Relaxed structures: GaAlP2

The amount of Ni in strained GaAlP2 was varied, by putting it in place of one Al atom (site 1 of 2) in cells of 32 and 16 atoms. In each cell the atoms and the lattice normal to the strained plane relaxed.

GaAlP2 (Cm), under +0.8% of biaxial strain in the (001) plane ({311} on the underlying cubic axes), relaxed in PBEsol (VASP):
{"group": "Cm", "cell": {"a": 12.894, "b": 3.891, "c": 6.644, "beta": 100.48}, "sites": [["Al", "2a", 0.2496, 0.5, 0.2503], ["Al", "2a", 0.4999, 0, 0.5005], ["Ga", "2a", 0.2501, 0, 0.751], ["Ga", "2a", 0.4998, 0.5, 0.9994], ["P", "2a", 0.0622, 0.5, 0.1864], ["P", "2a", 0.0631, 0, 0.6874], ["P", "2a", 0.3124, 0, 0.4377], ["P", "2a", 0.313, 0.5, 0.9372]]}

Ni substituting for Al (site 1 of 2) in GaAlP2 (Cm), under +0.8% of biaxial strain in the (001) plane ({311} on the underlying cubic axes), 12.5% Ni, spin-polarized, relaxed in PBEsol (VASP):
32
Lattice="1.9461 5.2338 6.43 -5.836 6.4468 -0.0358 -7.7806 -1.2129 6.4641" pbc="T T T"
P -1.929 0.596 1.189
Al -1.911 2.945 1.628
P -3.889 3.496 2.809
Al -7.779 5.838 3.193
Al -3.88 5.836 3.208
P -1.851 6.388 4.315
P -9.723 6.428 4.423
P -5.842 6.43 4.424
Ga -7.796 2.274 4.82
Ga -3.892 2.316 4.849
Ga -5.836 8.774 4.781
P -9.723 2.901 6.04
P -5.852 2.889 6.038
P -1.939 2.898 6.041
P -3.881 9.337 5.985
Ga -1.921 5.241 6.385
Ga -9.704 5.235 6.47
Ga -5.866 5.222 6.463
P -11.693 5.829 7.626
P -3.881 5.807 7.615
P -7.781 5.756 7.761
Al -7.779 8.12 8.035
Al -3.888 8.145 8.024
Al -5.867 1.728 8.098
P -9.724 8.728 9.236
P -5.834 8.731 9.233
P -7.78 2.424 9.324
Ni -7.792 4.63 9.669
Al -3.898 4.621 9.672
P -5.941 5.179 10.76
Ga -9.706 7.507 11.253
Ga -5.839 4.021 12.831

Ni substituting for Al (site 1 of 2) in GaAlP2 (Cm), under +0.8% of biaxial strain in the (001) plane ({311} on the underlying cubic axes), 25% Ni, relaxed in PBEsol (VASP):
16
Lattice="-1.9453 -6.4469 0.0564 -3.8879 1.2336 -6.3931 3.8935 1.2336 -6.3964" pbc="T T T"
Al -0.022 -1.043 -11.134
P -1.948 -0.345 -9.927
Ni -1.942 1.849 -9.585
Al 0.005 -4.598 -9.521
P -2.056 -4.045 -8.444
Ga -1.956 -1.692 -7.994
P -3.887 -1.099 -6.775
P 0.006 -1.122 -6.787
Ga -1.934 -5.207 -6.346
P -3.892 -4.621 -5.151
P 0.018 -4.696 -5.016
Al 0.025 -2.303 -4.737
P -1.943 -1.724 -3.572
P -1.839 -5.294 -2.033
Ga -1.929 -2.96 -1.577
Ga -0.005 0.001 -0.01
